Trigonal ZrTaCSi from first principles

The starting structure is that of TaC (Fm-3m), with half of the C replaced by Si and half of the Ta replaced by Zr in one ordered arrangement.

How was it computed?
Structure relaxed by PBE in the program GPAW. Relaxed separately: the machine-learned potential MACE-MPA-0.

Computing times, on virtual CPUs of a shared server
Method | k-points | One run
PBE (GPAW) | 13×13×13 | 2.8 min on 8 CPUs
MACE-MPA-0 | n/a | under 1 s on 1 CPU
One run is the wall time to compute the 4-atom cell from scratch, at fixed geometry with those k-points, plus any analysis of its bands, orbitals and charges, which differs between methods.

A machine-learned potential finds that this structure, once disturbed, distorts and gains at least 26 meV per atom. The density of states is a broadened average over interpolated bands, and can be 20% or more from the value at the Fermi level itself. The formation energy's elemental references include diamond-cubic C. The Fermi velocity is from interpolated bands, which at times puts it 10 to 20% too low.

What does the calculation predict?
Property | PBE | MACE-MPA-0
Formation energy (eV/atom) | −0.577 | −0.566
Volume per atom (Å³) | 15.09 | 15.03
Bulk modulus (GPa) | n/a | 130
Density of states at E_F (states/eV per atom) | 0.64 | n/a
Mean Fermi velocity (10⁵ m/s) | 4.0 | n/a

It has no band gap in PBE, and the states at the Fermi level are mainly Ta d and Zr d.

What is known of its stability?
At 0 K, MACE-MPA-0 finds it unstable, with imaginary vibration in a supercell of 16 atoms (down to 93i cm⁻¹).

Where are the atoms?
The crystal is trigonal (R3m). Its primitive cell in fractional coordinates:
a, b, c = 3.224, 3.224, 6.958 Å; α, β, γ = 103.39°, 90°, 60°
C 0.2458 0.5083 0.2624
Si 0.7545 0.4911 0.7366
Zr 0.9786 0.0427 0.0641
Ta 0.521 0.9579 0.4368